Relaxed structures: Sr2HfRuO6

In Sr2HfRuO6, every Ru atom was replaced by Ti or Ta. Each began in the structure of Sr2HfRuO6, and the atoms and the lattice relaxed within its symmetry.

Sr2HfTiO6 (P4/mcc), unstable to distortion according to a learned potential, relaxed in PBE (VASP):
{"group": "P4/mcc", "cell": {"a": 5.659, "c": 8.171}, "sites": [["Hf", "2b", 0, 0, 0], ["O", "2a", 0, 0, 0.25], ["O", "2c", 0.5, 0.5, 0.25], ["O", "8m", 0.2158, 0.2973, 0.5], ["Sr", "4f", 0, 0.5, 0.25], ["Ti", "2d", 0.5, 0.5, 0]]}
